Crystal record: Nb4CN3 (Pm)

The starting structure is that of NbN (P6_3mc), with 1/4 of the N replaced by C in one ordered arrangement.

The geometry is from PBE (VASP, 520 eV cutoff) under symmetry constraints.

Computing times, on virtual CPUs of a shared server
Method | k-points | One run
PBE (VASP) | 7×11×6 | 6.2 min on 1 CPU
One run is the wall time to compute the 8-atom cell from scratch, at fixed geometry with those k-points, plus any analysis of its bands, orbitals and charges, which differs between methods.

The density of states is a broadened average over interpolated bands, and can be 20% or more from the value at the Fermi level itself. The formation energy's elemental references include diamond-cubic C. The k-mesh alone can make changes of about 3% in the density of states, so its trend here is hardly resolved.

The crystal is monoclinic (Pm). Its primitive cell in extended XYZ format, in Å:
8
Lattice="0 -1.5644 5.1335 3.0976 0 0 0 6.0465 -0.0012" pbc="T T T"
C 1.549 1.819 0.194
N 1.549 3.849 4.628
N 0 0.996 2.759
N 0 4.635 1.974
Nb 1.549 -0.042 1.51
Nb 1.549 2.001 3.985
Nb 0 -0.842 4.056
Nb 0 2.731 1.424

Property | PBE
Formation energy (eV/atom) | −0.777
Volume per atom (Å³) | 12.02
Density of states at E_F (states/eV per atom) | 0.45

It has no band gap in PBE, and the states at the Fermi level are mainly Nb d. The machine-learned potential SevenNet-l3i5 has no result, as it relaxes the parent to another structure.